Relaxed structures: In2AlP3

In In2AlP3, one In atom in 16 (site 3 of 4) was replaced by Mg, Cd or Sn. All runs used one cell of 48 atoms, in which the atoms and the lattice relaxed.

Mg substituting for In (site 3 of 4) in In2AlP3 (P3m1), 1 in 16, spin-polarized, relaxed in r2SCAN:
{"group": "P3m1", "cell": {"a": 8.12, "c": 20.056}, "sites": [["Al", "1a", 0, 0, 0.1703], ["Al", "1b", "1/3", "2/3", 0.4968], ["Al", "3d", 0.3347, 0.1674, 0.4975], ["Al", "3d", 0.5, 0.0001, 0.1704], ["In", "1b", "1/3", "2/3", 0.0083], ["In", "1c", "2/3", "1/3", 0.334], ["In", "1c", "2/3", "1/3", 0.833], ["In", "3d", 0.1653, 0.3307, 0.8341], ["In", "3d", 0.1667, 0.3334, 0.3344], ["In", "3d", 0.3334, 0.1667, 0.0073], ["In", "3d", 0.5023, 0.0045, 0.659], ["Mg", "1a", 0, 0, 0.6629], ["P", "1a", 0, 0, 0.2878], ["P", "1a", 0, 0, 0.7875], ["P", "1b", "1/3", "2/3", 0.1357], ["P", "1b", "1/3", "2/3", 0.6147], ["P", "1c", "2/3", "1/3", 0.461], ["P", "1c", "2/3", "1/3", 0.9601], ["P", "3d", 0.0001, 0.5001, 0.2877], ["P", "3d", 0.0011, 0.5006, 0.7867], ["P", "3d", 0.1666, 0.3333, 0.4619], ["P", "3d", 0.1672, 0.3344, 0.961], ["P", "3d", 0.3269, 0.1635, 0.6144], ["P", "3d", 0.3334, 0.1667, 0.1351]]}

Mg substituting for In (site 3 of 4) in In2AlP3 (P3m1), 1 in 16, spin-polarized, relaxed in PBEsol:
{"group": "P3m1", "cell": {"a": 8.095, "c": 19.947}, "sites": [["Al", "1a", 0, 0, 0.17], ["Al", "1b", "1/3", "2/3", 0.4967], ["Al", "3d", 0.3349, 0.1674, 0.4973], ["Al", "3d", 0.5001, 0.0002, 0.17], ["In", "1b", "1/3", "2/3", 0.0084], ["In", "1c", "2/3", "1/3", 0.3339], ["In", "1c", "2/3", "1/3", 0.8327], ["In", "3d", 0.1656, 0.3313, 0.8341], ["In", "3d", 0.1667, 0.3334, 0.3345], ["In", "3d", 0.3335, 0.1667, 0.0071], ["In", "3d", 0.5025, 0.005, 0.6587], ["Mg", "1a", 0, 0, 0.6634], ["P", "1a", 0, 0, 0.288], ["P", "1a", 0, 0, 0.7882], ["P", "1b", "1/3", "2/3", 0.1358], ["P", "1b", "1/3", "2/3", 0.6152], ["P", "1c", "2/3", "1/3", 0.461], ["P", "1c", "2/3", "1/3", 0.96], ["P", "3d", 0.0002, 0.5001, 0.2879], ["P", "3d", 0.0012, 0.5006, 0.7866], ["P", "3d", 0.1666, 0.3332, 0.462], ["P", "3d", 0.1673, 0.3347, 0.9611], ["P", "3d", 0.3263, 0.1631, 0.6147], ["P", "3d", 0.3334, 0.1667, 0.135]]}

Cd substituting for In (site 3 of 4) in In2AlP3 (P3m1), 1 in 16, spin-polarized, relaxed in r2SCAN:
{"group": "P3m1", "cell": {"a": 8.126, "c": 20.057}, "sites": [["Al", "1a", 0, 0, 0.1701], ["Al", "1b", "1/3", "2/3", 0.4966], ["Al", "3d", 0.3346, 0.1673, 0.4967], ["Al", "3d", 0.5, 0, 0.1702], ["Cd", "1a", 0, 0, 0.663], ["In", "1b", "1/3", "2/3", 0.0082], ["In", "1c", "2/3", "1/3", 0.3334], ["In", "1c", "2/3", "1/3", 0.8333], ["In", "3d", 0.1658, 0.3315, 0.8344], ["In", "3d", 0.1667, 0.3334, 0.3341], ["In", "3d", 0.3334, 0.1667, 0.0072], ["In", "3d", 0.5012, 0.0024, 0.66], ["P", "1a", 0, 0, 0.2877], ["P", "1a", 0, 0, 0.7883], ["P", "1b", "1/3", "2/3", 0.1356], ["P", "1b", "1/3", "2/3", 0.6146], ["P", "1c", "2/3", "1/3", 0.4606], ["P", "1c", "2/3", "1/3", 0.9604], ["P", "3d", 0.0003, 0.5001, 0.2876], ["P", "3d", 0.0009, 0.5004, 0.7872], ["P", "3d", 0.1667, 0.3334, 0.4618], ["P", "3d", 0.1672, 0.3344, 0.9613], ["P", "3d", 0.3316, 0.1658, 0.6138], ["P", "3d", 0.3334, 0.1667, 0.1351]]}

Cd substituting for In (site 3 of 4) in In2AlP3 (P3m1), 1 in 16, spin-polarized, relaxed in PBEsol:
{"group": "P3m1", "cell": {"a": 8.096, "c": 19.957}, "sites": [["Al", "1a", 0, 0, 0.1699], ["Al", "1b", "1/3", "2/3", 0.4966], ["Al", "3d", 0.3347, 0.1673, 0.4967], ["Al", "3d", 0.5, 0, 0.1699], ["Cd", "1a", 0, 0, 0.6627], ["In", "1b", "1/3", "2/3", 0.0081], ["In", "1c", "2/3", "1/3", 0.3335], ["In", "1c", "2/3", "1/3", 0.8332], ["In", "3d", 0.1656, 0.3312, 0.8343], ["In", "3d", 0.1667, 0.3334, 0.3342], ["In", "3d", 0.3334, 0.1667, 0.0072], ["In", "3d", 0.5015, 0.0029, 0.6599], ["P", "1a", 0, 0, 0.2879], ["P", "1a", 0, 0, 0.7876], ["P", "1b", "1/3", "2/3", 0.1356], ["P", "1b", "1/3", "2/3", 0.615], ["P", "1c", "2/3", "1/3", 0.4607], ["P", "1c", "2/3", "1/3", 0.9603], ["P", "3d", 0.0003, 0.5001, 0.2878], ["P", "3d", 0.0009, 0.5005, 0.7871], ["P", "3d", 0.1667, 0.3333, 0.4619], ["P", "3d", 0.1672, 0.3343, 0.9611], ["P", "3d", 0.3301, 0.165, 0.6143], ["P", "3d", 0.3334, 0.1667, 0.1351]]}

Sn substituting for In (site 3 of 4) in In2AlP3 (P3m1), 1 in 16, relaxed in r2SCAN (doubtful: the k-mesh, or the interpolation on it, may be too coarse):
{"group": "P3m1", "cell": {"a": 8.148, "c": 19.996}, "sites": [["Al", "1a", 0, 0, 0.1702], ["Al", "1b", "1/3", "2/3", 0.4955], ["Al", "3d", 0.0002, 0.5001, 0.1701], ["Al", "3d", 0.3321, 0.1661, 0.4949], ["In", "1b", "1/3", "2/3", 0.0066], ["In", "1c", "2/3", "1/3", 0.334], ["In", "1c", "2/3", "1/3", 0.8352], ["In", "3d", 0.004, 0.502, 0.662], ["In", "3d", 0.1666, 0.3332, 0.3334], ["In", "3d", 0.1674, 0.3347, 0.8339], ["In", "3d", 0.3333, 0.1667, 0.0076], ["P", "1a", 0, 0, 0.288], ["P", "1a", 0, 0, 0.7857], ["P", "1b", "1/3", "2/3", 0.1351], ["P", "1b", "1/3", "2/3", 0.6137], ["P", "1c", "2/3", "1/3", 0.4632], ["P", "1c", "2/3", "1/3", 0.9617], ["P", "3d", 0.1661, 0.3321, 0.9607], ["P", "3d", 0.1667, 0.3334, 0.4621], ["P", "3d", 0.3332, 0.1666, 0.1357], ["P", "3d", 0.3362, 0.1681, 0.6143], ["P", "3d", 0.5001, 0.0001, 0.288], ["P", "3d", 0.5005, 0.0009, 0.7884], ["Sn", "1a", 0, 0, 0.658]]}

Sn substituting for In (site 3 of 4) in In2AlP3 (P3m1), 1 in 16, relaxed in PBEsol (doubtful: the k-mesh, or the interpolation on it, may be too coarse):
{"group": "P3m1", "cell": {"a": 8.124, "c": 19.899}, "sites": [["Al", "1a", 0, 0, 0.1699], ["Al", "1b", "1/3", "2/3", 0.4951], ["Al", "3d", 0.0002, 0.5001, 0.1697], ["Al", "3d", 0.332, 0.166, 0.4947], ["In", "1b", "1/3", "2/3", 0.0063], ["In", "1c", "2/3", "1/3", 0.334], ["In", "1c", "2/3", "1/3", 0.8354], ["In", "3d", 0.0042, 0.5021, 0.6622], ["In", "3d", 0.1666, 0.3333, 0.3334], ["In", "3d", 0.1673, 0.3345, 0.8339], ["In", "3d", 0.3332, 0.1666, 0.0076], ["P", "1a", 0, 0, 0.2882], ["P", "1a", 0, 0, 0.7859], ["P", "1b", "1/3", "2/3", 0.1349], ["P", "1b", "1/3", "2/3", 0.6138], ["P", "1c", "2/3", "1/3", 0.4632], ["P", "1c", "2/3", "1/3", 0.962], ["P", "3d", 0.166, 0.332, 0.9607], ["P", "3d", 0.1667, 0.3334, 0.462], ["P", "3d", 0.3331, 0.1666, 0.1357], ["P", "3d", 0.3375, 0.1687, 0.6144], ["P", "3d", 0.5001, 0.0001, 0.2882], ["P", "3d", 0.5005, 0.001, 0.7887], ["Sn", "1a", 0, 0, 0.6577]]}
